Relaxed structures: Ca2LaAlN

One point defect at a time was put into Ca2LaAlN: La-on-Al antisite; La-on-Ca antisite. The perfect cell has 30 atoms. Its lattice was held, and the atoms relaxed.

Ca2LaAlN (P4/mmm), relaxed in PBEsol:
{"group": "P4/mmm", "cell": {"a": 4.853, "c": 5.015}, "sites": [["Al", "1c", 0.5, 0.5, 0], ["Ca", "2e", 0, 0.5, 0.5], ["La", "1a", 0, 0, 0], ["N", "1b", 0, 0, 0.5]]}

Ca2LaAlN (P4/mmm), relaxed in r2SCAN+rVV10:
{"group": "P4/mmm", "cell": {"a": 4.923, "c": 5.011}, "sites": [["Al", "1c", 0.5, 0.5, 0], ["Ca", "2e", 0, 0.5, 0.5], ["La", "1a", 0, 0, 0], ["N", "1b", 0, 0, 0.5]]}

A neutral La-on-Al antisite in Ca2LaAlN (P4/mmm), 30-atom cell, relaxed in r2SCAN:
{"group": "C2/m", "cell": {"a": 14.094, "b": 9.877, "c": 11.202, "beta": 109.35}, "sites": [["Al", "2a", 0, 0, 0], ["Al", "4i", 0.1628, 0.5, 0.673], ["Al", "4i", 0.1668, 0, 0.6624], ["Ca", "4f", 0.25, 0.25, 0.5], ["Ca", "4i", 0.0861, 0, 0.3351], ["Ca", "4i", 0.0871, 0.5, 0.3517], ["Ca", "4i", 0.243, 0, 0.9999], ["Ca", "8j", 0.0859, 0.2371, 0.8263], ["La", "2b", 0, 0.5, 0], ["La", "4h", 0, 0.2436, 0.5], ["La", "8j", 0.1704, 0.2427, 0.1714], ["N", "4e", 0.25, 0.25, 0], ["N", "8j", 0.0829, 0.2528, 0.3312]]}

A neutral La-on-Al antisite in Ca2LaAlN (P4/mmm), 30-atom cell, relaxed in PBEsol:
{"group": "C2/m", "cell": {"a": 13.957, "b": 9.707, "c": 11.142, "beta": 110.12}, "sites": [["Al", "2a", 0, 0, 0], ["Al", "4i", 0.1655, 0.5, 0.6725], ["Al", "4i", 0.1696, 0, 0.6656], ["Ca", "4f", 0.25, 0.25, 0.5], ["Ca", "4i", 0.0847, 0.5, 0.3494], ["Ca", "4i", 0.087, 0, 0.3338], ["Ca", "4i", 0.2435, 0, 0.0033], ["Ca", "8j", 0.0869, 0.2398, 0.8262], ["La", "2b", 0, 0.5, 0], ["La", "4h", 0, 0.2427, 0.5], ["La", "8j", 0.1672, 0.2476, 0.1691], ["N", "4e", 0.25, 0.25, 0], ["N", "8j", 0.0826, 0.2512, 0.3335]]}

A neutral La-on-Al antisite in Ca2LaAlN (P4/mmm), 30-atom cell, relaxed in r2SCAN+rVV10:
{"group": "C2/m", "cell": {"a": 14.049, "b": 9.845, "c": 11.166, "beta": 109.35}, "sites": [["Al", "2a", 0, 0, 0], ["Al", "4i", 0.163, 0.5, 0.6732], ["Al", "4i", 0.1671, 0, 0.6626], ["Ca", "4f", 0.25, 0.25, 0.5], ["Ca", "4i", 0.0861, 0, 0.3347], ["Ca", "4i", 0.0869, 0.5, 0.3519], ["Ca", "4i", 0.243, 0, 0.0002], ["Ca", "8j", 0.0861, 0.2374, 0.8262], ["La", "2b", 0, 0.5, 0], ["La", "4h", 0, 0.2431, 0.5], ["La", "8j", 0.17, 0.2432, 0.1711], ["N", "4e", 0.25, 0.25, 0], ["N", "8j", 0.0827, 0.253, 0.3312]]}

A neutral La-on-Ca antisite in Ca2LaAlN (P4/mmm), 30-atom cell, relaxed in r2SCAN:
{"group": "C2/m", "cell": {"a": 14.094, "b": 9.877, "c": 11.202, "beta": 109.35}, "sites": [["Al", "4i", 0.0827, 0.5, 0.3306], ["Al", "4i", 0.0835, 0, 0.3341], ["Al", "4i", 0.2471, 0.5, 0.0006], ["Ca", "2a", 0, 0, 0], ["Ca", "4h", 0, 0.2454, 0.5], ["Ca", "4i", 0.1624, 0.5, 0.6628], ["Ca", "4i", 0.171, 0, 0.6668], ["Ca", "8j", 0.1674, 0.2419, 0.1687], ["La", "2b", 0, 0.5, 0], ["La", "4f", 0.25, 0.25, 0.5], ["La", "8j", 0.0853, 0.2449, 0.8307], ["N", "4g", 0, 0.2512, 0], ["N", "8j", 0.1664, 0.2509, 0.6666]]}

A neutral La-on-Ca antisite in Ca2LaAlN (P4/mmm), 30-atom cell, relaxed in PBEsol:
{"group": "C2/m", "cell": {"a": 13.957, "b": 9.707, "c": 11.142, "beta": 110.12}, "sites": [["Al", "4i", 0.0831, 0.5, 0.3303], ["Al", "4i", 0.084, 0, 0.3344], ["Al", "4i", 0.2469, 0.5, 0.0009], ["Ca", "2a", 0, 0, 0], ["Ca", "4h", 0, 0.2442, 0.5], ["Ca", "4i", 0.1616, 0.5, 0.6625], ["Ca", "4i", 0.1715, 0, 0.6676], ["Ca", "8j", 0.1678, 0.2414, 0.1685], ["La", "2b", 0, 0.5, 0], ["La", "4f", 0.25, 0.25, 0.5], ["La", "8j", 0.0848, 0.2449, 0.8307], ["N", "4g", 0, 0.2506, 0], ["N", "8j", 0.1662, 0.2509, 0.6667]]}

A neutral La-on-Ca antisite in Ca2LaAlN (P4/mmm), 30-atom cell, relaxed in r2SCAN+rVV10:
{"group": "C2/m", "cell": {"a": 14.049, "b": 9.845, "c": 11.166, "beta": 109.35}, "sites": [["Al", "4i", 0.0828, 0.5, 0.3307], ["Al", "4i", 0.0835, 0, 0.3341], ["Al", "4i", 0.2471, 0.5, 0.0006], ["Ca", "2a", 0, 0, 0], ["Ca", "4h", 0, 0.2455, 0.5], ["Ca", "4i", 0.1625, 0.5, 0.6628], ["Ca", "4i", 0.1709, 0, 0.6668], ["Ca", "8j", 0.1675, 0.2419, 0.1686], ["La", "2b", 0, 0.5, 0], ["La", "4f", 0.25, 0.25, 0.5], ["La", "8j", 0.0851, 0.2449, 0.8308], ["N", "4g", 0, 0.2509, 0], ["N", "8j", 0.1664, 0.2509, 0.6666]]}
